HfTa2NbN4 (P3m1)

HfTa2NbN4 was derived from HfTa2NbN4 (P3m1; itself made from NbN by substitution) by rearranging the Hf and Ta atoms into a pattern of space group P3m1.

How was it computed?
Structure relaxed by PBEsol in the program VASP. Relaxed separately: the machine-learned potential MACE-MPA-0.

Computing times, on virtual CPUs of a shared server
Method | k-points | One run
PBEsol (VASP) | 12×12×2 | 4.4 min on 8 CPUs
r2SCAN (VASP) | 12×12×2 | 25 min on 8 CPUs
MACE-MPA-0 | n/a | under 1 s on 1 CPU
One run is the wall time to compute the 16-atom cell from scratch, at fixed geometry with those k-points, plus any analysis of its bands, orbitals and charges, which differs between methods.

The density of states is a broadened average over interpolated bands, and can be 20% or more from the value at the Fermi level itself.

Where are the atoms?
The crystal is trigonal (P3m1). Its primitive cell in POSCAR format:
HfTa2NbN4
1.0
2.9848 0 0
-1.4924 2.5849 0
0 0 22.0791
N Nb Hf Ta
8 2 2 4
Direct
0.3333 0.6667 0.1231
0.3333 0.6667 0.6258
0.3333 0.6667 0.9996
0.3333 0.6667 0.5004
0.3333 0.6667 0.3779
0.3333 0.6667 0.8751
0.3333 0.6667 0.2504
0.3333 0.6667 0.7502
0.6667 0.3333 0.063
0.6667 0.3333 0.5629
0 0 0.1885
0.6667 0.3333 0.3121
0 0 0.6875
0 0 0.438
0 0 0.9379
0.6667 0.3333 0.8127

What does the calculation predict?
Method | Formation energy (eV/atom) | Volume per atom (Å³) | Bulk modulus (GPa) | Density of states within 0.4 eV of E_F (states/eV per atom)
PBEsol | −1.446 | 10.65 | n/a | 0.24
MACE-MPA-0 | −1.270 | 10.96 | 329 | n/a

It has no band gap in PBEsol.

What is known of its stability?
At 0 K, MACE-MPA-0 finds no imaginary vibration in a supercell of 64 atoms. In PBEsol another ordering, of space group P-6m2, lies 15 meV/atom lower.